Relaxed structures: IrPtSi2

Films of IrPtSi2 with (010) faces were cut to different thicknesses. Each has the bulk's composition, and bare surfaces. Indices refer to the conventional cell of the ordered crystal (Pmc21). The in-plane lattice was held at the bulk's, and all atoms relaxed.

The (010) surface of IrPtSi2 (Pmc21), 6.1 Å film, relaxed in PBE (VASP):
8
Lattice="5.4908 0 0 0 3.5725 0 0 0 18.4612" pbc="T T F"
Pt 5.458 1.786 6.222
Si 4.433 0 7.275
Si 1.149 1.786 8.248
Ir 2.686 0 8.882
Ir 5.432 0 9.58
Si 3.895 1.786 10.213
Si 1.688 0 11.186
Pt 2.712 1.786 12.239

The (010) surface of IrPtSi2 (Pmc21), 12.2 Å film, relaxed in PBE (VASP):
16
Lattice="5.4908 0 0 0 3.5725 0 0 0 24.5437" pbc="T T F"
Pt 5.249 1.786 6.814
Si 3.778 0 7.227
Si 1.736 1.786 8.211
Ir 0.033 0 8.994
Ir 2.789 0 9.468
Si 4.528 1.786 10.227
Si 1.036 0 11.191
Pt 2.813 1.786 11.927
Pt 0.068 1.786 12.617
Si 3.782 0 13.353
Si 1.782 1.786 14.316
Ir 0.044 0 15.075
Ir 2.779 0 15.55
Si 4.482 1.786 16.332
Si 1.033 0 17.316
Pt 2.504 1.786 17.729

The (010) surface of IrPtSi2 (Pmc21), 18.2 Å film, relaxed in PBE (VASP):
24
Lattice="5.4908 0 0 0 3.5725 0 0 0 30.6262" pbc="T T F"
Pt 5.233 1.786 6.812
Si 3.761 0 7.228
Si 1.713 1.786 8.225
Ir 0.017 0 8.993
Ir 2.779 0 9.469
Si 4.527 1.786 10.246
Si 1.027 0 11.196
Pt 2.807 1.786 11.937
Pt 0.067 1.786 12.598
Si 3.743 0 13.36
Si 1.763 1.786 14.355
Ir 0.018 0 15.015
Ir 2.763 0 15.611
Si 4.509 1.786 16.271
Si 0.997 0 17.266
Pt 2.812 1.786 18.028
Pt 0.061 1.786 18.689
Si 3.772 0 19.431
Si 1.781 1.786 20.38
Ir 0.034 0 21.158
Ir 2.763 0 21.633
Si 4.458 1.786 22.401
Si 1.016 0 23.398
Pt 2.487 1.786 23.814
